Relaxed structures: CsRbCdHgSb2

In CsRbCdHgSb2, one Hg atom in 4 was replaced by Zn, Ga or In. All runs used one cell of 24 atoms, in which the atoms and the lattice relaxed.

CsRbCdHgSb2 (P3m1), relaxed in r2SCAN:
{"group": "P3m1", "cell": {"a": 4.871, "c": 11.415}, "sites": [["Cd", "1c", "2/3", "1/3", 0.2627], ["Cs", "1a", 0, 0, 0.9987], ["Hg", "1b", "1/3", "2/3", 0.7371], ["Rb", "1a", 0, 0, 0.5017], ["Sb", "1b", "1/3", "2/3", 0.259], ["Sb", "1c", "2/3", "1/3", 0.7413]]}

CsRbCdHgSb2 (P3m1), relaxed in PBEsol:
{"group": "P3m1", "cell": {"a": 4.823, "c": 11.239}, "sites": [["Cd", "1c", "2/3", "1/3", 0.7379], ["Cs", "1a", 0, 0, 0.001], ["Hg", "1b", "1/3", "2/3", 0.2629], ["Rb", "1a", 0, 0, 0.4985], ["Sb", "1b", "1/3", "2/3", 0.7426], ["Sb", "1c", "2/3", "1/3", 0.2565]]}

Zn substituting for Hg in CsRbCdHgSb2 (P3m1), 1 in 4, relaxed in r2SCAN:
{"group": "P3m1", "cell": {"a": 9.669, "c": 11.461}, "sites": [["Cd", "1c", "2/3", "1/3", 0.7375], ["Cd", "3d", 0.1667, 0.3334, 0.7376], ["Cs", "1b", "1/3", "2/3", 0.0056], ["Cs", "3d", 0.3345, 0.1672, 0.0009], ["Hg", "3d", 0.0027, 0.5014, 0.2619], ["Rb", "1b", "1/3", "2/3", 0.4945], ["Rb", "3d", 0.3342, 0.1671, 0.4987], ["Sb", "1a", 0, 0, 0.7417], ["Sb", "1c", "2/3", "1/3", 0.2593], ["Sb", "3d", 0.0003, 0.5002, 0.7409], ["Sb", "3d", 0.16, 0.3199, 0.2591], ["Zn", "1a", 0, 0, 0.2619]]}

Zn substituting for Hg in CsRbCdHgSb2 (P3m1), 1 in 4, relaxed in PBEsol:
{"group": "P3m1", "cell": {"a": 9.576, "c": 11.278}, "sites": [["Cd", "1c", "2/3", "1/3", 0.7379], ["Cd", "3d", 0.1667, 0.3334, 0.7378], ["Cs", "1b", "1/3", "2/3", 0.0051], ["Cs", "3d", 0.3339, 0.167, 0.0007], ["Hg", "3d", 0.0028, 0.5014, 0.2612], ["Rb", "1b", "1/3", "2/3", 0.4951], ["Rb", "3d", 0.3338, 0.1669, 0.4987], ["Sb", "1a", 0, 0, 0.7434], ["Sb", "1c", "2/3", "1/3", 0.2575], ["Sb", "3d", 0.0003, 0.5001, 0.7429], ["Sb", "3d", 0.1603, 0.3205, 0.2577], ["Zn", "1a", 0, 0, 0.2614]]}

Ga substituting for Hg in CsRbCdHgSb2 (P3m1), 1 in 4, spin-polarized, relaxed in r2SCAN:
{"group": "P3m1", "cell": {"a": 9.689, "c": 11.475}, "sites": [["Cd", "1c", "2/3", "1/3", 0.7395], ["Cd", "3d", 0.1666, 0.3332, 0.7386], ["Cs", "1b", "1/3", "2/3", 0.0058], ["Cs", "3d", 0.3345, 0.1672, 0.9997], ["Ga", "1a", 0, 0, 0.2269], ["Hg", "3d", 0.0009, 0.5005, 0.2604], ["Rb", "1b", "1/3", "2/3", 0.5003], ["Rb", "3d", 0.3335, 0.1667, 0.5006], ["Sb", "1a", 0, 0, 0.7422], ["Sb", "1c", "2/3", "1/3", 0.2578], ["Sb", "3d", 0.0003, 0.5002, 0.7424], ["Sb", "3d", 0.1614, 0.3228, 0.2666]]}

Ga substituting for Hg in CsRbCdHgSb2 (P3m1), 1 in 4, spin-polarized, relaxed in PBEsol (doubtful: this method may have relaxed the cell to another structure than the given one):
{"group": "P3m1", "cell": {"a": 9.644, "c": 11.239}, "sites": [["Cd", "1c", "2/3", "1/3", 0.7398], ["Cd", "3d", 0.1666, 0.3333, 0.7393], ["Cs", "1b", "1/3", "2/3", 0.0017], ["Cs", "3d", 0.335, 0.1675, 0.9961], ["Ga", "1a", 0, 0, 0.2501], ["Hg", "3d", 0, 0.5, 0.263], ["Rb", "1b", "1/3", "2/3", 0.5012], ["Rb", "3d", 0.3346, 0.1673, 0.5032], ["Sb", "1a", 0, 0, 0.7427], ["Sb", "1c", "2/3", "1/3", 0.2549], ["Sb", "3d", 0.0003, 0.5002, 0.742], ["Sb", "3d", 0.1611, 0.3222, 0.2589]]}

In substituting for Hg in CsRbCdHgSb2 (P3m1), 1 in 4, spin-polarized, relaxed in r2SCAN:
{"group": "P3m1", "cell": {"a": 9.783, "c": 11.448}, "sites": [["Cd", "1c", "2/3", "1/3", 0.7389], ["Cd", "3d", 0.1666, 0.3331, 0.7372], ["Cs", "1b", "1/3", "2/3", 0.9949], ["Cs", "3d", 0.3348, 0.1674, 0.9967], ["Hg", "3d", 0.5009, 0.0018, 0.2653], ["In", "1a", 0, 0, 0.2925], ["Rb", "1b", "1/3", "2/3", 0.4978], ["Rb", "3d", 0.3405, 0.1702, 0.5044], ["Sb", "1a", 0, 0, 0.7374], ["Sb", "1c", "2/3", "1/3", 0.2586], ["Sb", "3d", 0.0003, 0.5002, 0.7394], ["Sb", "3d", 0.1671, 0.3341, 0.2496]]}

In substituting for Hg in CsRbCdHgSb2 (P3m1), 1 in 4, spin-polarized, relaxed in PBEsol (doubtful: this method may have relaxed the cell to another structure than the given one):
{"group": "P3m1", "cell": {"a": 9.714, "c": 11.213}, "sites": [["Cd", "1c", "2/3", "1/3", 0.7407], ["Cd", "3d", 0.1666, 0.3333, 0.7389], ["Cs", "1b", "1/3", "2/3", 0.9981], ["Cs", "3d", 0.3356, 0.1678, 0.9955], ["Hg", "3d", 0.5014, 0.0029, 0.2613], ["In", "1a", 0, 0, 0.2652], ["Rb", "1b", "1/3", "2/3", 0.5013], ["Rb", "3d", 0.3388, 0.1694, 0.5046], ["Sb", "1a", 0, 0, 0.7393], ["Sb", "1c", "2/3", "1/3", 0.255], ["Sb", "3d", 0.0001, 0.5001, 0.742], ["Sb", "3d", 0.1672, 0.3344, 0.2571]]}
